SrLa2Nb2O9 (I4/mmm)

SrLa2Nb2O9 was built from BaBi2Nb2O9 (I4/mmm) by replacing Bi by La, then replacing Ba by Sr.

Method
We optimised the atoms and lattice with plane-wave HSE06 in VASP, keeping the symmetry. For comparison we relaxed it with r2SCAN (VASP) and the machine-learned potential MACE-MPA-0.

Computing times, on virtual CPUs of a shared Intel Xeon server
Method | k-points | One run
HSE06 (VASP) | 3×3×3 | 9.6 min on 16 CPUs
r2SCAN (VASP) | 6×6×6 | 3.8 min on 4 CPUs
rMS-RPBEl (VASP) | 6×6×6 | 6.1 min on 2 CPUs
LAK (VASP) | 6×6×6 | 10 min on 2 CPUs
PBE0 (VASP) | 3×3×3 | 6.1 min on 16 CPUs
MACE-MPA-0 | n/a | under 1 s on 1 CPU
One run is the wall time to compute the 14-atom cell from scratch, at fixed geometry with those k-points, plus any analysis of its bands, orbitals and charges, which differs between methods. Semilocal runs correct the energies, forces and stresses of HSE06 (VASP) for a coarse k-mesh, and a single run's time leaves them out.

A machine-learned potential finds that this structure, once disturbed, distorts and gains at least 32 meV per atom. The HSE06 k-mesh is coarse, which can put its gap about 0.1 eV off.

Structure
The crystal is tetragonal (I4/mmm). Its primitive cell in POSCAR format:
SrLa2Nb2O9
1.0
0 0 3.9399
-3.9399 0 0
1.97 -12.5425 1.97
O Nb Sr La
9 2 1 2
Direct
0.5 0.5 0
0.75 0.75 0.5
0.25 0.25 0.5
0.3427 0.6573 0.3146
0.6573 0.3427 0.6854
0.5764 0.9236 0.8472
0.4236 0.0764 0.1528
0.0764 0.4236 0.8472
0.9236 0.5764 0.1528
0.416 0.584 0.1679
0.584 0.416 0.8321
0 0 0
0.1998 0.8002 0.6004
0.8002 0.1998 0.3996

Properties
Method | Band gap (eV) | Formation energy (eV/atom) | Volume per atom (Å³) | Harmonic-mean electron mass (m_e)
HSE06 | 3.00 | −3.245 | 13.91 | n/a
r2SCAN | 1.99 | −3.408 | 13.96 | 0.452
MACE-MPA-0 | n/a | −3.176 | 14.53 | n/a

In HSE06 the gap is indirect; the conduction edge is mainly Nb d. PBE0 typically makes a semiconductor's gap 0.5 eV too wide. The hybrid PBE0 in the program VASP disagrees on the band gap, giving 3.82 eV.

Stability
At 0 K, MACE-MPA-0 finds it unstable against strain.